Relaxed structures: CaTi2O4

Shear strain was applied to CaTi2O4 between [100] and [001]. The strain is the decrease of the right angle between them, in hundredths of a radian. Only the atoms relaxed in the strained cells.

CaTi2O4 (Cmcm), +1.5% shear strain between [100] and [001], relaxed in r2SCAN (VASP):
{"group": "C2/c", "cell": {"a": 3.081, "b": 9.725, "c": 10.052, "beta": 90.86}, "sites": [["Ca", "4e", 0, 0.1208, 0.75], ["O", "4a", 0, 0, 0], ["O", "4e", 0, 0.4387, 0.75], ["O", "8f", 0.0023, 0.2669, 0.1063], ["Ti", "8f", 0.002, 0.3764, 0.564]]}

CaTi2O4 (Cmcm), +1.5% shear strain between [100] and [001], relaxed in PBEsol (Quantum ESPRESSO):
{"group": "C2/c", "cell": {"a": 3.028, "b": 9.703, "c": 10.017, "beta": 90.86}, "sites": [["Ca", "4e", 0, 0.1197, 0.75], ["O", "4a", 0, 0, 0], ["O", "4e", 0, 0.4379, 0.75], ["O", "8f", 0.0023, 0.2672, 0.1073], ["Ti", "8f", 0.0019, 0.3758, 0.5648]]}

CaTi2O4 (Cmcm), +3% shear strain between [100] and [001], relaxed in r2SCAN (VASP):
{"group": "C2/c", "cell": {"a": 3.081, "b": 9.725, "c": 10.053, "beta": 91.72}, "sites": [["Ca", "4e", 0, 0.1207, 0.75], ["O", "4a", 0, 0, 0], ["O", "4e", 0, 0.4387, 0.75], ["O", "8f", 0.0045, 0.2669, 0.1063], ["Ti", "8f", 0.004, 0.3764, 0.564]]}

CaTi2O4 (Cmcm), +3% shear strain between [100] and [001], relaxed in PBEsol (Quantum ESPRESSO):
{"group": "C2/c", "cell": {"a": 3.028, "b": 9.703, "c": 10.018, "beta": 91.72}, "sites": [["Ca", "4e", 0, 0.1196, 0.75], ["O", "4a", 0, 0, 0], ["O", "4e", 0, 0.4379, 0.75], ["O", "8f", 0.0045, 0.2672, 0.1073], ["Ti", "8f", 0.0038, 0.3757, 0.5648]]}

CaTi2O4 (Cmcm), +4.5% shear strain between [100] and [001], relaxed in r2SCAN (VASP):
{"group": "C2/c", "cell": {"a": 3.082, "b": 9.725, "c": 10.054, "beta": 92.58}, "sites": [["Ca", "4e", 0, 0.1204, 0.75], ["O", "4a", 0, 0, 0], ["O", "4e", 0, 0.4387, 0.75], ["O", "8f", 0.0069, 0.2668, 0.1063], ["Ti", "8f", 0.006, 0.3764, 0.564]]}

CaTi2O4 (Cmcm), +4.5% shear strain between [100] and [001], relaxed in PBEsol (Quantum ESPRESSO):
{"group": "C2/c", "cell": {"a": 3.029, "b": 9.703, "c": 10.019, "beta": 92.58}, "sites": [["Ca", "4e", 0, 0.1193, 0.75], ["O", "4a", 0, 0, 0], ["O", "4e", 0, 0.4379, 0.75], ["O", "8f", 0.0069, 0.2672, 0.1073], ["Ti", "8f", 0.0058, 0.3757, 0.5648]]}
